Relaxed structures: Cd6Te5Se

In Cd6Te5Se, a fraction x of the Cd atoms was replaced by Mg. Every composition used one cell of 12 atoms with 6 of these sites, and the atoms and the lattice relaxed.

Cd6Te5Se (P31m), relaxed in r2SCAN+D4 (VASP):
{"group": "P31m", "cell": {"a": 7.907, "c": 7.489}, "sites": [["Cd", "1a", 0, 0, 0.0214], ["Cd", "2b", "1/3", "2/3", 0.9982], ["Cd", "3c", 0, 0.3187, 0.4956], ["Se", "1a", 0, 0, 0.3769], ["Te", "2b", "1/3", "2/3", 0.3757], ["Te", "3c", 0, 0.328, 0.874]]}

Mg3Cd3Te5Se (Cm), relaxed in PBE (VASP):
{"group": "Cm", "cell": {"a": 7.935, "b": 13.765, "c": 7.504, "beta": 90.06}, "sites": [["Cd", "2a", 0.1701, 0.5, 0.0192], ["Cd", "4b", 0.0065, 0.3394, 0.4969], ["Mg", "2a", 0.4814, 0.5, 0.494], ["Mg", "4b", 0.1667, 0.1658, 0.9975], ["Se", "2a", 0.1714, 0.5, 0.3802], ["Te", "2a", 0.001, 0, 0.87], ["Te", "4b", 0.0012, 0.3335, 0.879], ["Te", "4b", 0.1637, 0.1639, 0.3724]]}

Mg3Cd3Te5Se (Cm), relaxed in r2SCAN+D4 (VASP):
{"group": "Cm", "cell": {"a": 7.838, "b": 13.599, "c": 7.419, "beta": 90.06}, "sites": [["Cd", "2a", 0.4967, 0.5, 0.9799], ["Cd", "4b", 0.1601, 0.1604, 0.5032], ["Mg", "2a", 0.1854, 0.5, 0.5058], ["Mg", "4b", 0.5, 0.1657, 0.0025], ["Se", "2a", 0.495, 0.5, 0.6196], ["Te", "2a", 0.1659, 0.5, 0.1303], ["Te", "4b", 0.0031, 0.3361, 0.6277], ["Te", "4b", 0.1654, 0.1664, 0.1212]]}
